Relaxed structures: Sr2HfTiO6

In Sr2HfTiO6, every Hf atom was replaced by Zr or Sn. Each began in the structure of Sr2HfTiO6, and the atoms and the lattice relaxed within its symmetry.

Sr2ZrTiO6 (I4/m), relaxed in PBE (CP2K):
{"group": "I4/m", "cell": {"a": 5.709, "c": 8.176}, "sites": [["O", "4e", 0, 0, 0.2429], ["O", "8h", 0.2026, 0.2824, 0], ["Sr", "4d", 0, 0.5, 0.25], ["Ti", "2a", 0, 0, 0], ["Zr", "2b", 0, 0, 0.5]]}

Sr2SnTiO6 (I4/m), relaxed in PBE (CP2K):
{"group": "I4/m", "cell": {"a": 5.68, "c": 8.154}, "sites": [["O", "4e", 0, 0, 0.2431], ["O", "8h", 0.2014, 0.2845, 0], ["Sn", "2b", 0, 0, 0.5], ["Sr", "4d", 0, 0.5, 0.25], ["Ti", "2a", 0, 0, 0]]}
